Crystal record: HfNbSe2Te2 (Cm)

This crystal was modelled from HfTiSe2Te2 (Cm; itself made from HfSe2 by substitution) by replacing Ti by Nb.

How was it computed?
Our DFT code relaxed the cell in r2SCAN+D3(BJ), with our DFT code's soft PAW datasets, plane waves to 500 eV, Gaussian smearing of 0.1 eV. A copy was also relaxed with the hybrid HSE06+D3(BJ) (our DFT code) and rVV10 (our DFT code).

Computing times, on virtual CPUs of a shared AMD EPYC server
Method | k-points | One run
r2SCAN+D3(BJ) (our DFT code) | 9×6×9 | 3.3 min on 1 CPU
rVV10 (our DFT code) | 9×6×9 | 2.4 min on 1 CPU
r2SCAN+rVV10 (VASP) | 9×6×9 | not given
MS-PBEl (VASP) | 9×6×9 | not given
HSE06+D3(BJ) (our DFT code) | 7×5×7 | 1.7 min on 6 CPUs
One run is the wall time to compute the 6-atom cell from scratch, at fixed geometry with those k-points, plus any analysis of its bands, orbitals and charges, which differs between methods.

HSE06+D3(BJ) (our DFT code): In tests on layered crystals, this functional made a layer's own lattice about 1% too small, and put the layers about 3% too close. HSE06+D3(BJ) tends to make a metal's bands too wide and its moments too large, so a GGA is often nearer to measurement. The density of states is a broadened average over interpolated bands, and can be 20% or more from the value at the Fermi level itself.

What does the calculation predict?
Property | r2SCAN+D3(BJ) | HSE06+D3(BJ) | rVV10
Formation energy (eV/atom) | −0.956 | −0.937 | −0.760
Volume per atom (Å³) | 26.10 | 23.72 | 26.87
Bulk modulus (GPa) | 33 | n/a | 34
Density of states at E_F (states/eV per atom) | 0.47 | 0.39 | 0.54
Shear modulus (GPa) | 23 | n/a | 21
Highest phonon at Γ (cm⁻¹) | n/a | n/a | 227

It has no band gap in r2SCAN+D3(BJ). It has none in HSE06+D3(BJ) either.

What is known of its stability?
At 0 K, rVV10 finds no imaginary vibration at the zone centre.

Where are the atoms?
The crystal is monoclinic (Cm). Its primitive cell in extended XYZ format, in Å:
6
Lattice="0 3.7023 0 -3.0112 0 5.6983 4.3881 -1.8511 5.7421" pbc="T T T"
Nb 2.856 0 8.631
Se -0.599 0 4.497
Se 0.481 0 9.756
Te 1.084 1.851 1.858
Te 1.772 1.851 6.808
Hf -2.969 0 5.619